Crystal record: In6PSb5 (P-3m1)

The starting structure is that of InSb (Fm-3m), with 1/6 of the Sb replaced by P in one ordered arrangement.

PBE: plane-wave DFT (VASP), gave the structure
PET-OMAD-S: machine-learned potential, relaxed for itself

Computing times, on virtual CPUs of a shared server
Method | k-points | One run
PBE (VASP) | 8×8×2 | 5.4 min on 1 CPU
r2SCAN (VASP) | 8×8×2 | 14 min on 4 CPUs
PET-OMAD-S | n/a | under 1 s on 1 CPU
One run is the wall time to compute the 12-atom cell from scratch, at fixed geometry with those k-points, plus any analysis of its bands, orbitals and charges, which differs between methods.

The density of states is a broadened average over interpolated bands, and can be 20% or more from the value at the Fermi level itself. PBE: This metal's shear constants change too much with the k-mesh or smearing to give. The formation energy's elemental references include orthorhombic P.

Property | PBE | PET-OMAD-S
Formation energy (eV/atom) | 0.027 | 0.009
Volume per atom (Å³) | 27.69 | 26.16
Bulk modulus (GPa) | 50 | 55
Density of states within 0.4 eV of E_F (states/eV per atom) | 0.56 | n/a
Highest phonon at Γ (cm⁻¹) | 147 | 164

It has no band gap in PBE.

At 0 K, PBE finds no imaginary vibration at the zone centre, though PET-OMAD-S finds a vibration that is very soft or unstable. In PBE it is unstable against its elements.

The crystal is trigonal (P-3m1). Its primitive cell in POSCAR format:
In6PSb5
1.0
4.2159 0 0
-2.108 3.6511 0
0 0 21.5904
P In Sb
1 6 5
Direct
0 0 0.5
0.6667 0.3333 0.086
0.3333 0.6667 0.914
0 0 0.742
0.6667 0.3333 0.5673
0.3333 0.6667 0.4327
0 0 0.258
0 0 0
0.6667 0.3333 0.8284
0.3333 0.6667 0.6591
0.6667 0.3333 0.3409
0.3333 0.6667 0.1716